Relaxed structures: Al2AsSb

A uniaxial stress strained Al2AsSb along [0001]. Positive strain is tensile. Indices refer to the conventional cell of the ordered crystal (R3m). On the cubic axes of the simpler crystal in which As and Sb aren't told apart, [0001] is of the type <111>. The atoms and the rest of the lattice relaxed, so that the only stress is the imposed one.

Al2AsSb (R3m), -1.5% uniaxial strain along [0001], relaxed in PBEsol (VASP):
{"group": "R3m", "cell": {"a": 4.203, "c": 20.263}, "sites": [["Al", "3a", 0, 0, 0.1198], ["Al", "3a", 0, 0, 0.6309], ["As", "3a", 0, 0, 0.9989], ["Sb", "3a", 0, 0, 0.5005]]}

Al2AsSb (R3m), -3% uniaxial strain along [0001], relaxed in PBEsol (VASP):
{"group": "R3m", "cell": {"a": 4.218, "c": 19.954}, "sites": [["Al", "3a", 0, 0, 0.1203], ["Al", "3a", 0, 0, 0.6315], ["As", "3a", 0, 0, 0.9983], ["Sb", "3a", 0, 0, 0.5]]}

Al2AsSb (R3m), -4.5% uniaxial strain along [0001], relaxed in PBEsol (VASP):
{"group": "R3m", "cell": {"a": 4.235, "c": 19.646}, "sites": [["Al", "3a", 0, 0, 0.1208], ["Al", "3a", 0, 0, 0.6322], ["As", "3a", 0, 0, 0.9975], ["Sb", "3a", 0, 0, 0.4995]]}

Al2AsSb (R3m), -4.5% uniaxial strain along [0001], other dimensions held, relaxed in PBEsol (VASP):
{"group": "R3m", "cell": {"a": 4.188, "c": 19.646}, "sites": [["Al", "3a", 0, 0, 0.1204], ["Al", "3a", 0, 0, 0.6321], ["As", "3a", 0, 0, 0.9976], ["Sb", "3a", 0, 0, 0.4999]]}
